Relaxed structures: Al6C3N2

In Al6C3N2, one Al atom in 24 (next to 1 N) was replaced by V, Rh or W. All runs used one cell of 44 atoms, in which the atoms and the lattice relaxed.

Al6C3N2 (R-3m), relaxed in N12 (VASP):
{"group": "R-3m", "cell": {"a": 3.218, "c": 39.736}, "sites": [["Al", "6c", 0, 0, 0.0868], ["Al", "6c", 0, 0, 0.189], ["Al", "6c", 0, 0, 0.309], ["C", "3a", 0, 0, 0], ["C", "6c", 0, 0, 0.1348], ["N", "6c", 0, 0, 0.2635]]}

Al6C3N2 (R-3m), relaxed in CAM-B3LYP (our DFT code):
{"group": "R-3m", "cell": {"a": 3.243, "c": 40.167}, "sites": [["Al", "6c", 0, 0, 0.0874], ["Al", "6c", 0, 0, 0.1894], ["Al", "6c", 0, 0, 0.3087], ["C", "3a", 0, 0, 0], ["C", "6c", 0, 0, 0.1348], ["N", "6c", 0, 0, 0.2639]]}

V substituting for Al (next to 1 N) in Al6C3N2 (R-3m), 1 in 24, spin-polarized, relaxed in r2SCAN (our DFT code):
{"group": "R3m", "cell": {"a": 6.522, "c": 40.207}, "sites": [["Al", "3a", 0, 0, 0.0864], ["Al", "3a", 0, 0, 0.1897], ["Al", "3a", 0, 0, 0.6919], ["Al", "3a", 0, 0, 0.8101], ["Al", "3a", 0, 0, 0.9134], ["Al", "9b", 0.0003, 0.5001, 0.0867], ["Al", "9b", 0.0006, 0.5003, 0.8105], ["Al", "9b", 0.0028, 0.5014, 0.3095], ["Al", "9b", 0.1671, 0.3341, 0.5224], ["Al", "9b", 0.1684, 0.3368, 0.0241], ["Al", "9b", 0.1693, 0.3385, 0.2463], ["C", "3a", 0, 0, 0.1347], ["C", "3a", 0, 0, 0.8653], ["C", "3a", 0, 0, 0.9999], ["C", "9b", 0.0003, 0.5002, 0.1349], ["C", "9b", 0.1671, 0.3341, 0.1983], ["C", "9b", 0.1706, 0.3412, 0.3345], ["N", "3a", 0, 0, 0.2617], ["N", "3a", 0, 0, 0.7373], ["N", "9b", 0.001, 0.5005, 0.2638], ["N", "9b", 0.1669, 0.3338, 0.0696], ["V", "3a", 0, 0, 0.308]]}

V substituting for Al (next to 1 N) in Al6C3N2 (R-3m), 1 in 24, spin-polarized, relaxed in PBEsol (our DFT code):
{"group": "R3m", "cell": {"a": 6.527, "c": 40.183}, "sites": [["Al", "3a", 0, 0, 0.0866], ["Al", "3a", 0, 0, 0.1898], ["Al", "3a", 0, 0, 0.3083], ["Al", "3a", 0, 0, 0.8103], ["Al", "3a", 0, 0, 0.9137], ["Al", "9b", 0.0007, 0.5003, 0.8108], ["Al", "9b", 0.0033, 0.5016, 0.3093], ["Al", "9b", 0.0059, 0.5029, 0.0868], ["Al", "9b", 0.1668, 0.3337, 0.2468], ["Al", "9b", 0.167, 0.3339, 0.523], ["Al", "9b", 0.1674, 0.3349, 0.024], ["C", "3a", 0, 0, 0.0001], ["C", "3a", 0, 0, 0.1348], ["C", "3a", 0, 0, 0.8653], ["C", "9b", 0.0005, 0.5002, 0.1349], ["C", "9b", 0.0059, 0.5029, 0.9992], ["C", "9b", 0.1669, 0.3337, 0.1984], ["N", "3a", 0, 0, 0.2626], ["N", "3a", 0, 0, 0.7374], ["N", "9b", 0.0005, 0.5003, 0.2636], ["N", "9b", 0.167, 0.3341, 0.0698], ["V", "3a", 0, 0, 0.6917]]}

V substituting for Al (next to 1 N) in Al6C3N2 (R-3m), 1 in 24, spin-polarized, relaxed in r2SCAN+rVV10 (our DFT code):
{"group": "R3m", "cell": {"a": 6.515, "c": 40.166}, "sites": [["Al", "3a", 0, 0, 0.0866], ["Al", "3a", 0, 0, 0.1899], ["Al", "3a", 0, 0, 0.308], ["Al", "3a", 0, 0, 0.8103], ["Al", "3a", 0, 0, 0.9136], ["Al", "9b", 0.0008, 0.5004, 0.811], ["Al", "9b", 0.0034, 0.5017, 0.3092], ["Al", "9b", 0.0053, 0.5026, 0.0871], ["Al", "9b", 0.1668, 0.3336, 0.2466], ["Al", "9b", 0.167, 0.3339, 0.5229], ["Al", "9b", 0.168, 0.3361, 0.0239], ["C", "3a", 0, 0, 0.0001], ["C", "3a", 0, 0, 0.1347], ["C", "3a", 0, 0, 0.8653], ["C", "9b", 0.0008, 0.5004, 0.135], ["C", "9b", 0.0078, 0.5039, 0.9989], ["C", "9b", 0.1668, 0.3337, 0.1984], ["N", "3a", 0, 0, 0.2626], ["N", "3a", 0, 0, 0.7383], ["N", "9b", 0.0005, 0.5002, 0.2637], ["N", "9b", 0.1672, 0.3343, 0.0695], ["V", "3a", 0, 0, 0.6921]]}

Rh substituting for Al (next to 1 N) in Al6C3N2 (R-3m), 1 in 24, spin-polarized, relaxed in r2SCAN (our DFT code):
{"group": "R3m", "cell": {"a": 6.529, "c": 40.172}, "sites": [["Al", "3a", 0, 0, 0.1927], ["Al", "3a", 0, 0, 0.3095], ["Al", "3a", 0, 0, 0.4145], ["Al", "3a", 0, 0, 0.5854], ["Al", "3a", 0, 0, 0.6906], ["Al", "9b", 0.0011, 0.5005, 0.3106], ["Al", "9b", 0.0014, 0.5007, 0.586], ["Al", "9b", 0.0053, 0.5027, 0.8099], ["Al", "9b", 0.1675, 0.335, 0.0223], ["Al", "9b", 0.1682, 0.3363, 0.7468], ["Al", "9b", 0.1698, 0.3396, 0.5234], ["C", "3a", 0, 0, 0.3656], ["C", "3a", 0, 0, 0.4997], ["C", "3a", 0, 0, 0.6342], ["C", "9b", 0.0006, 0.5003, 0.6348], ["C", "9b", 0.1678, 0.3355, 0.698], ["C", "9b", 0.1754, 0.3508, 0.8357], ["N", "3a", 0, 0, 0.2383], ["N", "3a", 0, 0, 0.7581], ["N", "9b", 0.0021, 0.5011, 0.7638], ["N", "9b", 0.1672, 0.3344, 0.5695], ["Rh", "3a", 0, 0, 0.8089]]}

Rh substituting for Al (next to 1 N) in Al6C3N2 (R-3m), 1 in 24, spin-polarized, relaxed in PBEsol (our DFT code) (doubtful):
{"group": "R3m", "cell": {"a": 6.533, "c": 40.135}, "sites": [["Al", "3a", 0, 0, 0.1929], ["Al", "3a", 0, 0, 0.3099], ["Al", "3a", 0, 0, 0.4142], ["Al", "3a", 0, 0, 0.5853], ["Al", "3a", 0, 0, 0.6905], ["Al", "9b", 0.0013, 0.5007, 0.3106], ["Al", "9b", 0.0017, 0.5008, 0.586], ["Al", "9b", 0.0043, 0.5021, 0.8093], ["Al", "9b", 0.1671, 0.3343, 0.7473], ["Al", "9b", 0.1672, 0.3343, 0.0227], ["Al", "9b", 0.1693, 0.3385, 0.5232], ["C", "3a", 0, 0, 0.3653], ["C", "3a", 0, 0, 0.4997], ["C", "3a", 0, 0, 0.6342], ["C", "9b", 0.0009, 0.5004, 0.6349], ["C", "9b", 0.1674, 0.3347, 0.6982], ["C", "9b", 0.1756, 0.3511, 0.8347], ["N", "3a", 0, 0, 0.2385], ["N", "3a", 0, 0, 0.7597], ["N", "9b", 0.0011, 0.5006, 0.7633], ["N", "9b", 0.1673, 0.3346, 0.5694], ["Rh", "3a", 0, 0, 0.8112]]}

Rh substituting for Al (next to 1 N) in Al6C3N2 (R-3m), 1 in 24, spin-polarized, relaxed in N12 (VASP) (doubtful):
{"group": "R3m", "cell": {"a": 6.456, "c": 39.643}, "sites": [["Al", "3a", 0, 0, 0.3102], ["Al", "3a", 0, 0, 0.4148], ["Al", "3a", 0, 0, 0.5855], ["Al", "3a", 0, 0, 0.6897], ["Al", "3a", 0, 0, 0.8074], ["Al", "9b", 0.0012, 0.5006, 0.3111], ["Al", "9b", 0.0022, 0.5011, 0.586], ["Al", "9b", 0.0053, 0.5027, 0.8101], ["Al", "9b", 0.1671, 0.3342, 0.0224], ["Al", "9b", 0.1674, 0.3347, 0.7476], ["Al", "9b", 0.1684, 0.3368, 0.5237], ["C", "3a", 0, 0, 0.3658], ["C", "3a", 0, 0, 0.5], ["C", "3a", 0, 0, 0.6345], ["C", "9b", 0.0018, 0.5009, 0.635], ["C", "9b", 0.017, 0.5085, 0.4982], ["C", "9b", 0.167, 0.3339, 0.6987], ["N", "3a", 0, 0, 0.2413], ["N", "3a", 0, 0, 0.7618], ["N", "9b", 0.001, 0.5005, 0.7639], ["N", "9b", 0.1673, 0.3346, 0.5698], ["Rh", "3a", 0, 0, 0.1898]]}

Rh substituting for Al (next to 1 N) in Al6C3N2 (R-3m), 1 in 24, spin-polarized, relaxed in r2SCAN+rVV10 (our DFT code):
{"group": "R3m", "cell": {"a": 6.522, "c": 40.126}, "sites": [["Al", "3a", 0, 0, 0.0855], ["Al", "3a", 0, 0, 0.1905], ["Al", "3a", 0, 0, 0.3073], ["Al", "3a", 0, 0, 0.8094], ["Al", "3a", 0, 0, 0.9146], ["Al", "9b", 0.0017, 0.5009, 0.811], ["Al", "9b", 0.0031, 0.5015, 0.0865], ["Al", "9b", 0.0062, 0.5031, 0.31], ["Al", "9b", 0.1672, 0.3344, 0.5227], ["Al", "9b", 0.1674, 0.3348, 0.2473], ["Al", "9b", 0.1693, 0.3386, 0.0235], ["C", "3a", 0, 0, 0.0003], ["C", "3a", 0, 0, 0.1344], ["C", "3a", 0, 0, 0.8658], ["C", "9b", 0.0022, 0.5011, 0.1353], ["C", "9b", 0.0173, 0.5087, 0.9976], ["C", "9b", 0.167, 0.334, 0.1985], ["N", "3a", 0, 0, 0.2617], ["N", "3a", 0, 0, 0.7419], ["N", "9b", 0.0011, 0.5005, 0.2639], ["N", "9b", 0.1677, 0.3355, 0.0696], ["Rh", "3a", 0, 0, 0.6912]]}

W substituting for Al (next to 1 N) in Al6C3N2 (R-3m), 1 in 24, spin-polarized, relaxed in r2SCAN (our DFT code):
{"group": "R3m", "cell": {"a": 6.543, "c": 40.131}, "sites": [["Al", "3a", 0, 0, 0.0868], ["Al", "3a", 0, 0, 0.1893], ["Al", "3a", 0, 0, 0.6916], ["Al", "3a", 0, 0, 0.8099], ["Al", "3a", 0, 0, 0.913], ["Al", "9b", 0.0002, 0.5001, 0.8101], ["Al", "9b", 0.005, 0.5025, 0.6909], ["Al", "9b", 0.1667, 0.3334, 0.42], ["Al", "9b", 0.1673, 0.3345, 0.5221], ["Al", "9b", 0.1682, 0.3363, 0.643], ["Al", "9b", 0.1726, 0.3453, 0.2459], ["C", "3a", 0, 0, 0], ["C", "3a", 0, 0, 0.1349], ["C", "3a", 0, 0, 0.8651], ["C", "9b", 0.0003, 0.5001, 0.1349], ["C", "9b", 0.167, 0.334, 0.1983], ["C", "9b", 0.1708, 0.3416, 0.3347], ["N", "3a", 0, 0, 0.2624], ["N", "3a", 0, 0, 0.737], ["N", "9b", 0.0005, 0.5002, 0.7364], ["N", "9b", 0.0018, 0.5009, 0.2639], ["W", "3a", 0, 0, 0.3093]]}

W substituting for Al (next to 1 N) in Al6C3N2 (R-3m), 1 in 24, spin-polarized, relaxed in PBEsol (our DFT code):
{"group": "R3m", "cell": {"a": 6.543, "c": 40.164}, "sites": [["Al", "3a", 0, 0, 0.0869], ["Al", "3a", 0, 0, 0.1901], ["Al", "3a", 0, 0, 0.3085], ["Al", "3a", 0, 0, 0.8106], ["Al", "3a", 0, 0, 0.9133], ["Al", "9b", 0.0002, 0.5001, 0.9135], ["Al", "9b", 0.0011, 0.5005, 0.8111], ["Al", "9b", 0.0026, 0.5013, 0.6905], ["Al", "9b", 0.0109, 0.5054, 0.0872], ["Al", "9b", 0.1668, 0.3336, 0.5233], ["Al", "9b", 0.169, 0.3379, 0.6424], ["C", "3a", 0, 0, 0], ["C", "3a", 0, 0, 0.1349], ["C", "3a", 0, 0, 0.865], ["C", "9b", 0.0006, 0.5003, 0.135], ["C", "9b", 0.0068, 0.5034, 0.9988], ["C", "9b", 0.1668, 0.3336, 0.1985], ["N", "3a", 0, 0, 0.2628], ["N", "3a", 0, 0, 0.7377], ["N", "9b", 0.1669, 0.3337, 0.5967], ["N", "9b", 0.1673, 0.3346, 0.0697], ["W", "3a", 0, 0, 0.6905]]}

W substituting for Al (next to 1 N) in Al6C3N2 (R-3m), 1 in 24, spin-polarized, relaxed in N12 (VASP):
{"group": "R3m", "cell": {"a": 6.463, "c": 39.683}, "sites": [["Al", "3a", 0, 0, 0.3111], ["Al", "3a", 0, 0, 0.4134], ["Al", "3a", 0, 0, 0.5865], ["Al", "3a", 0, 0, 0.6897], ["Al", "3a", 0, 0, 0.8084], ["Al", "9b", 0.0002, 0.5001, 0.4137], ["Al", "9b", 0.0013, 0.5006, 0.3115], ["Al", "9b", 0.0021, 0.501, 0.1903], ["Al", "9b", 0.0123, 0.5062, 0.5872], ["Al", "9b", 0.1667, 0.3334, 0.0228], ["Al", "9b", 0.1692, 0.3384, 0.1424], ["C", "3a", 0, 0, 0.3651], ["C", "3a", 0, 0, 0.5], ["C", "3a", 0, 0, 0.6347], ["C", "9b", 0.0006, 0.5003, 0.635], ["C", "9b", 0.0066, 0.5033, 0.4985], ["C", "9b", 0.1668, 0.3336, 0.6986], ["N", "3a", 0, 0, 0.2384], ["N", "3a", 0, 0, 0.7627], ["N", "9b", 0.1669, 0.3338, 0.0967], ["N", "9b", 0.1674, 0.3348, 0.5696], ["W", "3a", 0, 0, 0.1911]]}

W substituting for Al (next to 1 N) in Al6C3N2 (R-3m), 1 in 24, spin-polarized, relaxed in r2SCAN+rVV10 (our DFT code):
{"group": "R3m", "cell": {"a": 6.534, "c": 40.093}, "sites": [["Al", "3a", 0, 0, 0.1916], ["Al", "3a", 0, 0, 0.3099], ["Al", "3a", 0, 0, 0.413], ["Al", "3a", 0, 0, 0.5868], ["Al", "3a", 0, 0, 0.6893], ["Al", "9b", 0.0002, 0.5001, 0.3101], ["Al", "9b", 0.0049, 0.5025, 0.1909], ["Al", "9b", 0.1667, 0.3334, 0.92], ["Al", "9b", 0.1673, 0.3345, 0.0221], ["Al", "9b", 0.1682, 0.3364, 0.143], ["Al", "9b", 0.1726, 0.3452, 0.7459], ["C", "3a", 0, 0, 0.3651], ["C", "3a", 0, 0, 0.5], ["C", "3a", 0, 0, 0.6349], ["C", "9b", 0.0003, 0.5001, 0.6349], ["C", "9b", 0.167, 0.334, 0.6983], ["C", "9b", 0.1708, 0.3415, 0.8347], ["N", "3a", 0, 0, 0.2371], ["N", "3a", 0, 0, 0.7623], ["N", "9b", 0.0005, 0.5002, 0.2364], ["N", "9b", 0.0018, 0.5009, 0.7639], ["W", "3a", 0, 0, 0.8092]]}
